Relaxed structures: NbSe2

In NbSe2, one Nb atom in 9 was replaced by Ni, Zn or Y. All runs used one cell of 27 atoms, in which the atoms and the lattice relaxed.

Ni substituting for Nb in NbSe2 (P-3m1), 1 in 9, relaxed in r2SCAN+rVV10:
{"group": "R-3m", "cell": {"a": 10.516, "c": 18.516}, "sites": [["Nb", "6c", 0, 0, 0.3304], ["Nb", "18f", 0, 0.3493, 0], ["Ni", "3a", 0, 0, 0], ["Se", "18h", 0.1072, 0.2145, 0.9236], ["Se", "18h", 0.1094, 0.2187, 0.2392], ["Se", "18h", 0.1097, 0.2195, 0.5794]]}

Ni substituting for Nb in NbSe2 (P-3m1), 1 in 9, relaxed in rVV10:
{"group": "R-3m", "cell": {"a": 10.635, "c": 18.612}, "sites": [["Nb", "6c", 0, 0, 0.3307], ["Nb", "18f", 0, 0.3503, 0], ["Ni", "3a", 0, 0, 0], ["Se", "18h", 0.108, 0.216, 0.9223], ["Se", "18h", 0.1092, 0.2184, 0.2376], ["Se", "18h", 0.11, 0.2199, 0.5781]]}

Zn substituting for Nb in NbSe2 (P-3m1), 1 in 9, relaxed in r2SCAN+rVV10:
{"group": "R-3m", "cell": {"a": 10.591, "c": 18.639}, "sites": [["Nb", "6c", 0, 0, 0.3314], ["Nb", "18f", 0, 0.3294, 0], ["Se", "18h", 0.1089, 0.5544, 0.5799], ["Se", "18h", 0.1093, 0.5547, 0.9137], ["Se", "18h", 0.1106, 0.2211, 0.5798], ["Zn", "3a", 0, 0, 0]]}

Zn substituting for Nb in NbSe2 (P-3m1), 1 in 9, relaxed in rVV10:
{"group": "R-3m", "cell": {"a": 10.728, "c": 18.656}, "sites": [["Nb", "6c", 0, 0, 0.3315], ["Nb", "18f", 0, 0.3324, 0], ["Se", "18h", 0.1073, 0.5536, 0.5791], ["Se", "18h", 0.1103, 0.5552, 0.9114], ["Se", "18h", 0.1105, 0.2211, 0.5782], ["Zn", "3a", 0, 0, 0]]}

Y substituting for Nb in NbSe2 (P-3m1), 1 in 9, relaxed in r2SCAN+rVV10:
{"group": "R-3m", "cell": {"a": 10.69, "c": 18.702}, "sites": [["Nb", "6c", 0, 0, 0.3337], ["Nb", "18f", 0, 0.3377, 0], ["Se", "18h", 0.0944, 0.5472, 0.5789], ["Se", "18h", 0.1105, 0.2211, 0.5802], ["Se", "18h", 0.1106, 0.2213, 0.2463], ["Y", "3a", 0, 0, 0]]}

Y substituting for Nb in NbSe2 (P-3m1), 1 in 9, relaxed in rVV10:
{"group": "R-3m", "cell": {"a": 10.801, "c": 18.768}, "sites": [["Nb", "6c", 0, 0, 0.3335], ["Nb", "18f", 0, 0.3399, 0], ["Se", "18h", 0.0946, 0.5473, 0.578], ["Se", "18h", 0.1104, 0.2208, 0.244], ["Se", "18h", 0.1105, 0.221, 0.5788], ["Y", "3a", 0, 0, 0]]}
